Computed properties of Mg8Pd2Ag4SnSi (C2/m)

Mg8Pd2Ag4SnSi was modelled from Mg4PdAg2Sn (R-3m) by replacing 50% of the Sn by Si in an ordered pattern.

Structure relaxed by PBEsol in the program VASP. Relaxed separately: the machine-learned potential PET-OMAD-S.

Computing times, on virtual CPUs of a shared Intel Xeon server
Method | k-points | One run
PBEsol (VASP) | 10×6×10 | 4 min on 8 CPUs
r2SCAN (VASP) | 10×6×10 | 5.1 min on 12 CPUs
MGGAC (VASP) | 10×6×10 | 4.3 min on 12 CPUs
PET-OMAD-S | n/a | under 1 s on 1 CPU
One run is the wall time to compute the 16-atom cell from scratch, at fixed geometry with those k-points, plus any analysis of its bands, orbitals and charges, which differs between methods.

The density of states is a broadened average over interpolated bands, and can be 20% or more from the value at the Fermi level itself. The k-mesh alone changes the proportions of a cell here by 1.0%, so axial ratios and single lattice constants are uncertain by about that much. The k-mesh alone can make changes of about 3% in the density of states, so its trend here is hardly resolved.

Property | Method and value
Formation energy (eV/atom) | PBEsol gives −0.308, PET-OMAD-S gives −0.301
Volume per atom (Å³) | PBEsol gives 17.68, PET-OMAD-S gives 17.65
Bulk modulus (GPa) | PET-OMAD-S gives 71
Density of states within 0.4 eV of E_F (states/eV per atom) | PBEsol gives 0.29

It has no band gap in PBEsol.

At 0 K, PET-OMAD-S finds no imaginary vibration in a supercell of 32 atoms.

The crystal is monoclinic (C2/m). Its primitive cell in fractional coordinates:
a, b, c = 4.625, 7.983, 8.114 Å; α, β, γ = 99.57°, 106.56°, 90°
Mg 0.1769 0.0459 0.3538
Mg 0.6811 0.5719 0.3623
Mg 0.8189 0.9281 0.6377
Mg 0.3231 0.4541 0.6462
Mg 0.0607 0.6836 0.1214
Mg 0.5527 0.1864 0.1054
Mg 0.9473 0.3136 0.8946
Mg 0.4393 0.8164 0.8786
Pd 0.999 0.9956 0.9979
Pd 0.501 0.5044 0.0021
Ag 0.3735 0.1276 0.7471
Ag 0.8833 0.6254 0.7666
Ag 0.6167 0.8746 0.2334
Ag 0.1265 0.3724 0.2529
Si 0.25 0.75 0.5
Sn 0.75 0.25 0.5